Relaxed structures: Rh5In7

One point defect at a time was put into Rh5In7: Rh vacancy (10-fold site); In vacancy (site 2 of 3). The perfect cell has 36 atoms. Its lattice was held, and the atoms relaxed.

Rh5In7 (I4mm), relaxed in r2SCAN:
{"group": "I4mm", "cell": {"a": 8.691, "c": 6.257}, "sites": [["In", "2a", 0, 0, 0.5807], ["In", "4b", 0, 0.5, 0.0418], ["In", "8c", 0.2172, 0.2172, 0.9569], ["Rh", "2a", 0, 0, 0.9997], ["Rh", "8d", 0, 0.2398, 0.2822]]}

Rh5In7 (I4mm), relaxed in PBEsol:
{"group": "I4mm", "cell": {"a": 8.639, "c": 6.224}, "sites": [["In", "2a", 0, 0, 0.4172], ["In", "4b", 0, 0.5, 0.4564], ["In", "8c", 0.2165, 0.2165, 0.0458], ["Rh", "2a", 0, 0, 0.9975], ["Rh", "8d", 0, 0.2386, 0.7172]]}

A neutral Rh vacancy (10-fold site) in Rh5In7 (I4mm), 36-atom cell, relaxed in r2SCAN:
35
Lattice="0 8.6906 0 8.6906 0 0 -4.3453 4.3453 -9.3853" pbc="T T T"
Rh 4.345 4.348 -9.351
In -2.474 6.225 -9.109
In 2.474 6.225 -9.109
In -2.461 11.141 -9.108
In 2.461 11.141 -9.108
Rh 0 6.623 -8.082
Rh -2.085 8.665 -7.987
Rh 2.085 8.665 -7.987
Rh 0 10.759 -8.026
In 4.345 4.293 -6.717
In 0 4.343 -6.55
In 4.345 8.798 -6.588
Rh 0 8.666 -6.251
In -1.863 6.752 -5.995
In 1.863 6.752 -5.995
In -1.868 10.573 -5.972
In 1.868 10.573 -5.972
Rh -2.258 4.35 -4.897
Rh 2.258 4.35 -4.897
Rh 4.345 10.907 -4.875
In 0 8.682 -3.629
In 0 4.383 -3.376
In 4.345 8.712 -3.312
Rh 4.345 4.383 -3.185
In 2.467 6.243 -2.883
In 6.223 6.243 -2.883
In 2.447 2.483 -2.844
In 6.244 2.483 -2.844
Rh 0 2.082 -1.777
Rh 2.087 8.688 -1.781
Rh 6.604 8.688 -1.781
Rh 0 6.621 -1.745
In 4.345 4.404 -0.539
In 0 4.344 -0.286
In 4.345 8.676 -0.241

A neutral Rh vacancy (10-fold site) in Rh5In7 (I4mm), 36-atom cell, relaxed in PBEsol:
35
Lattice="0 8.6391 0 8.6391 0 0 -4.3196 4.3196 -9.3365" pbc="T T T"
Rh 4.32 4.324 -9.317
In -2.461 6.184 -9.049
In 2.461 6.184 -9.049
In -2.452 11.082 -9.044
In 2.452 11.082 -9.044
Rh 0 6.596 -8.038
Rh -2.061 8.617 -7.956
Rh 2.061 8.617 -7.956
Rh 0 10.686 -7.983
In 4.32 4.284 -6.688
In 4.32 8.736 -6.555
In 0 4.324 -6.526
Rh 0 8.609 -6.236
In -1.867 6.72 -5.945
In 1.867 6.72 -5.945
In -1.852 10.501 -5.926
In 1.852 10.501 -5.926
Rh -2.248 4.314 -4.874
Rh 2.248 4.314 -4.874
Rh 4.32 10.861 -4.854
In 0 8.63 -3.624
In 0 4.353 -3.365
In 4.32 8.646 -3.321
Rh 4.32 4.36 -3.191
In 2.456 6.2 -2.854
In 6.183 6.2 -2.854
In 2.443 2.472 -2.812
In 6.197 2.472 -2.812
Rh 0 2.058 -1.77
Rh 2.064 8.637 -1.773
Rh 6.576 8.637 -1.773
Rh 0 6.593 -1.739
In 4.32 4.377 -0.551
In 0 4.318 -0.292
In 4.32 8.625 -0.254

A neutral In vacancy (site 2 of 3) in Rh5In7 (I4mm), 36-atom cell, relaxed in r2SCAN:
35
Lattice="0 8.6906 0 8.6906 0 0 -4.3453 4.3453 -9.3853" pbc="T T T"
In -2.452 6.228 -9.113
In 2.452 6.228 -9.113
In -2.452 11.153 -9.113
In 2.452 11.153 -9.113
Rh -2.057 8.691 -8.055
Rh 2.057 8.691 -8.055
Rh 0 6.583 -7.974
Rh 0 10.799 -7.974
In 4.345 4.345 -6.796
In 0 4.345 -6.484
Rh 0 8.691 -6.243
In -1.971 6.879 -5.999
In 1.971 6.879 -5.999
In -1.971 10.503 -5.999
In 1.971 10.503 -5.999
Rh 4.345 2.33 -4.882
Rh -2.255 4.345 -4.917
Rh 2.255 4.345 -4.917
Rh 4.345 6.36 -4.882
In 0 8.691 -3.617
In 4.345 8.691 -3.579
In 0 4.345 -3.37
Rh 4.345 4.345 -3.087
In 2.468 2.465 -2.847
In 6.223 2.465 -2.847
In 2.468 6.226 -2.847
In 6.223 6.226 -2.847
Rh 0 2.1 -1.762
Rh 0 6.591 -1.762
Rh 2.098 8.691 -1.776
Rh 6.593 8.691 -1.776
In 4.345 4.345 -0.47
In 4.345 8.691 -0.289
In 0 4.345 -0.147
Rh 0 8.691 -0.021

A neutral In vacancy (site 2 of 3) in Rh5In7 (I4mm), 36-atom cell, relaxed in PBEsol:
35
Lattice="0 8.6391 0 8.6391 0 0 -4.3196 4.3196 -9.3365" pbc="T T T"
In -2.441 6.185 -9.052
In 2.441 6.185 -9.052
In -2.441 11.093 -9.052
In 2.441 11.093 -9.052
Rh -2.041 8.639 -8.011
Rh 2.041 8.639 -8.011
Rh 0 6.556 -7.937
Rh 0 10.722 -7.937
In 4.32 4.32 -6.773
In 0 4.32 -6.46
Rh 0 8.639 -6.231
In -1.956 6.84 -5.955
In 1.956 6.84 -5.955
In -1.956 10.438 -5.955
In 1.956 10.438 -5.955
Rh 4.32 2.331 -4.857
Rh -2.252 4.32 -4.891
Rh 2.252 4.32 -4.891
Rh 4.32 6.309 -4.857
In 0 8.639 -3.615
In 4.32 8.639 -3.571
In 0 4.32 -3.359
Rh 4.32 4.32 -3.084
In 2.457 2.455 -2.817
In 6.182 2.455 -2.817
In 2.457 6.185 -2.817
In 6.182 6.185 -2.817
Rh 0 2.076 -1.755
Rh 0 6.563 -1.755
Rh 2.072 8.639 -1.772
Rh 6.567 8.639 -1.772
In 4.32 4.32 -0.477
In 4.32 8.639 -0.299
In 0 4.32 -0.158
Rh 0 8.639 -0.038
